Sn2Pt2SSe7 (P3m1)

The starting structure is that of PtSe2 (P-3m1), with 1/8 of the Se replaced by S and 1/2 of the Pt replaced by Sn in one ordered arrangement.

VASP relaxed the cell in rev-vdW-DF2, with PBE PAW potentials (S, Se, Sn_d, Pt), a 450 eV cutoff, Gaussian smearing of 0.1 eV. That geometry also served for r2SCAN+rVV10 (VASP).

Computing times, on virtual CPUs of a shared server
Method | k-points | One run
rev-vdW-DF2 (VASP) | 9×9×2 | 2.7 min on 8 CPUs
r2SCAN+rVV10 (VASP) | 9×9×2 | 21 min on 4 CPUs
One run is the wall time to compute the 12-atom cell from scratch, at fixed geometry with those k-points, plus any analysis of its bands, orbitals and charges, which differs between methods.

The density of states is a broadened average over interpolated bands, and can be 20% or more from the value at the Fermi level itself. The formation energy's elemental references include the S8 molecule.

The crystal is trigonal (P3m1). Its primitive cell in fractional coordinates:
a, b, c = 3.794, 3.794, 22.037 Å; α, β, γ = 90°, 90°, 120°
S 0.6667 0.3333 0.1799
Se 0.3333 0.6667 0.8386
Se 0.6667 0.3333 0.9602
Se 0.3333 0.6667 0.5573
Se 0.6667 0.3333 0.6907
Se 0.3333 0.6667 0.2891
Se 0.6667 0.3333 0.4093
Se 0.3333 0.6667 0.0765
Sn 0 0 0.7644
Sn 0 0 0.4838
Pt 0 0 0.0188
Pt 0 0 0.2314

Method | Formation energy (eV/atom) | Volume per atom (Å³) | Density of states within 0.4 eV of E_F (states/eV per atom)
rev-vdW-DF2 | −0.361 | 22.89 | 0.17
r2SCAN+rVV10 | n/a | n/a | 0.13

It has no band gap in rev-vdW-DF2.